Crystal record: Nb4Si2CN (P-3m1)

Nb4Si2CN was derived from Nb4Al2CN (P-3m1; itself made from Ti2AlC by substitution) by replacing Al by Si.

How was it computed?
Structure relaxed by PBEsol in a DFT program. Relaxed separately: the machine-learned potential PET-MAD-S 1.6 and r2SCAN.

Computing times, on virtual CPUs of a shared Intel Xeon (Granite Rapids) server
Method | k-points | One run
PBEsol | 15×15×3 | 49 s on 1 CPU
r2SCAN | 15×15×3 | 3.8 min on 1 CPU
PET-MAD-S 1.6 | n/a | under 1 s on 1 CPU
One run is the wall time to compute the 8-atom cell from scratch, at fixed geometry with those k-points, plus any analysis of its bands, orbitals and charges, which differs between methods.

The formation energy's elemental references include diamond-cubic C. The resistivity is only the part that phonons cause in a perfect, ordered crystal, by the Boltzmann equation with harmonic phonons and no thermal expansion. In tests, half of 39 compounds measured 1.2 to 2 times PBEsol's, in part from their defects. A third measured more, carbides often several times as much, and a few somewhat less. The mean over directions is the inverse of the mean conductivity, and is near a polycrystal's value.

Where are the atoms?
The crystal is trigonal (P-3m1). Its primitive cell in POSCAR format:
Nb4Si2CN
1.0
3.1907 0 0
-1.5954 2.7632 0
0 0 12.282
C N Si Nb
1 1 2 4
Direct
0 0 0.5
0 0 0
0.3333 0.6667 0.752
0.6667 0.3333 0.248
0.3333 0.6667 0.0932
0.6667 0.3333 0.5969
0.6667 0.3333 0.9068
0.3333 0.6667 0.4031

What does the calculation predict?
Property | PBEsol | PET-MAD-S 1.6 | r2SCAN
Formation energy (eV/atom) | −0.749 | −0.705 | −0.703
Volume per atom (Å³) | 13.54 | 13.78 | 13.82
Resistivity from phonons at 300 K (mean over directions), in μΩ cm | 26.5 | n/a | n/a
Bulk modulus (GPa) | 223 | 209 | 218

It has no band gap in PBEsol, and the states at the Fermi level are mainly Nb d.

What is known of its stability?
At 0 K, PBEsol finds no imaginary vibration in a supercell of 144 atoms.